Relaxed structures: AlBN2

Films of AlBN2 with (010) faces were cut to different thicknesses. Each has the bulk's composition, and bare surfaces. Indices refer to the conventional cell of the ordered crystal (Cm). The in-plane lattice was held at the bulk's, and all atoms relaxed.

The (010) surface of AlBN2 (Cm), 8.1 Å film, relaxed in PBEsol (Quantum ESPRESSO):
24
Lattice="4.832 -0.0011 0 -1.3358 5.4914 0 0 0 19.7838" pbc="T T F"
N 0.444 3.289 6.384
Al 1.251 4.889 6.485
N 3.041 4.73 6.731
B 3.953 3.47 6.915
N 1.557 0.454 7.691
Al 1.579 2.383 7.672
B -1.21 5.457 7.891
N 3.444 2.642 8.015
N 0.817 3.226 9.193
Al 1.117 5.14 9.215
N 2.956 5.444 9.184
B -0.641 2.845 9.26
B 0.027 0.1 10.524
N 1.485 0.48 10.591
Al 1.785 2.395 10.568
N 3.624 2.698 10.599
N 2.776 5.388 11.769
B -0.542 2.711 11.893
N 0.889 3.2 12.093
Al 0.911 5.129 12.112
B 4.621 0.725 12.869
N 3.709 1.984 13.053
Al 1.918 2.143 13.298
N 1.112 0.543 13.4
